Relaxed structures: La5GeSe4

One point defect at a time was put into La5GeSe4: Ge-on-Se antisite; La vacancy (next to 1 Ge and 5 Se). The perfect cell has 30 atoms. Its lattice was held, and the atoms relaxed.

La5GeSe4 (I4/m), relaxed in r2SCAN:
{"group": "I4/m", "cell": {"a": 9.734, "c": 6.14}, "sites": [["Ge", "2b", 0, 0, 0.5], ["La", "2a", 0, 0, 0], ["La", "8h", 0.0986, 0.2942, 0.5], ["Se", "8h", 0.0991, 0.3014, 0]]}

La5GeSe4 (I4/m), relaxed in PBEsol:
{"group": "I4/m", "cell": {"a": 9.588, "c": 6.047}, "sites": [["Ge", "2b", 0, 0, 0.5], ["La", "2a", 0, 0, 0], ["La", "8h", 0.0992, 0.297, 0.5], ["Se", "8h", 0.0998, 0.3007, 0]]}

A neutral Ge-on-Se antisite in La5GeSe4 (I4/m), 30-atom cell, relaxed in r2SCAN:
30
Lattice="-9.7343 0 0 0 -9.7343 0 -4.8672 4.8672 9.2098" pbc="T T T"
La -0.043 -9.718 0
Ge -2.942 -8.775 0
La -5.78 -7.761 0
Se -8.758 -6.792 0
La -2.02 -5.882 0
Ge -4.88 -4.841 0
La -7.73 -3.908 0
Se -0.958 -2.952 0
La -3.888 -1.943 0
Se -6.817 -0.973 0
La -2.875 0.955 3.018
Se -5.847 -7.797 3.086
La -8.781 -6.873 3.063
Se -1.929 -5.822 3.084
La -4.867 -4.867 3.061
Se -7.802 -3.9 3.07
La -10.686 -2.856 3.058
Se -3.901 -1.945 3.085
La -6.866 -0.957 3.059
Ge -9.714 -0.005 3.089
Ge -4.847 -4.873 6.12
Se -10.714 -2.93 6.124
La -3.914 -2.006 6.147
Se -6.796 -0.955 6.126
La -9.734 0 6.149
Se -12.669 0.967 6.14
Se -8.768 2.922 6.125
La -11.733 -5.824 6.151
La -7.742 -3.912 6.192
La -5.819 2.011 6.152

A neutral Ge-on-Se antisite in La5GeSe4 (I4/m), 30-atom cell, relaxed in PBEsol:
30
Lattice="-9.5884 0 0 0 -9.5884 0 -4.7942 4.7942 9.0705" pbc="T T T"
La -0.026 -9.578 0
Ge -2.897 -8.64 0
La -5.722 -7.658 0
Se -8.629 -6.696 0
La -1.963 -5.782 0
Ge -4.809 -4.773 0
La -7.647 -3.841 0
Se -0.955 -2.897 0
La -3.833 -1.911 0
Se -6.716 -0.961 0
Se -5.759 -7.676 3.035
La -8.641 -6.743 3.019
Se -1.906 -5.743 3.034
La -4.793 -4.795 3.017
Se -7.677 -3.836 3.022
La -10.532 -2.841 3.014
Se -3.835 -1.919 3.034
La -6.735 -0.95 3.014
Ge -9.569 -0.005 3.04
La -2.852 0.947 2.994
Ge -4.775 -4.799 6.03
Se -10.554 -2.882 6.036
Se -6.7 -0.949 6.036
Se -12.471 0.959 6.048
Se -8.629 2.875 6.036
La -11.529 -5.744 6.057
La -7.647 -3.847 6.076
La -3.847 -1.949 6.051
La -9.587 -0.001 6.053
La -5.738 1.953 6.056

A neutral La vacancy (next to 1 Ge and 5 Se) in La5GeSe4 (I4/m), 30-atom cell, relaxed in r2SCAN:
29
Lattice="-9.7343 0 0 0 -9.7343 0 -4.8672 4.8672 9.2098" pbc="T T T"
La -9.693 -9.714 0
Se -2.887 -8.774 0
Se -8.841 -6.787 0
La -2.06 -5.827 0
Ge -4.843 -4.766 0
La -7.715 -3.959 0
Se -0.96 -2.925 0
La -3.931 -1.941 0
Se -6.823 -1.017 0
La -8.752 -6.882 3.036
La -4.874 -4.892 3.039
La -10.687 -2.864 3.05
La -6.859 -0.938 3.042
La -2.878 0.962 3.034
Se -5.836 -7.817 3.112
Se -1.928 -5.84 3.075
Se -7.798 -3.904 3.076
Se -3.901 -1.933 3.083
Ge -9.736 0.003 3.079
Ge -4.868 -4.864 6.131
Se -10.703 -2.949 6.098
Se -6.795 -0.973 6.135
Se -12.666 0.964 6.134
Se -8.768 2.934 6.127
La -11.727 -5.805 6.168
La -7.745 -3.905 6.176
La -3.885 -2.015 6.174
La -9.741 -0.025 6.171
La -5.82 2.004 6.16

A neutral La vacancy (next to 1 Ge and 5 Se) in La5GeSe4 (I4/m), 30-atom cell, relaxed in PBEsol:
29
Lattice="-9.5884 0 0 0 -9.5884 0 -4.7942 4.7942 9.0705" pbc="T T T"
La -9.554 -9.571 0
Se -2.863 -8.635 0
Se -8.669 -6.701 0
La -1.983 -5.746 0
Ge -4.773 -4.721 0
La -7.634 -3.88 0
Se -0.952 -2.875 0
La -3.864 -1.901 0
Se -6.716 -0.983 0
Se -5.755 -7.694 3.037
La -8.618 -6.752 2.995
Se -1.905 -5.758 3.029
La -4.8 -4.818 3.001
Se -7.676 -3.839 3.029
La -10.535 -2.848 3.01
Se -3.839 -1.912 3.033
La -6.735 -0.934 2.999
Ge -9.593 0.002 3.031
La -2.862 0.953 2.992
Ge -4.798 -4.792 6.039
Se -10.549 -2.9 6.033
Se -6.699 -0.964 6.042
Se -12.471 0.955 6.041
Se -8.633 2.882 6.038
La -11.529 -5.729 6.071
La -7.656 -3.841 6.078
La -3.824 -1.958 6.075
La -9.594 -0.024 6.069
La -5.741 1.946 6.061
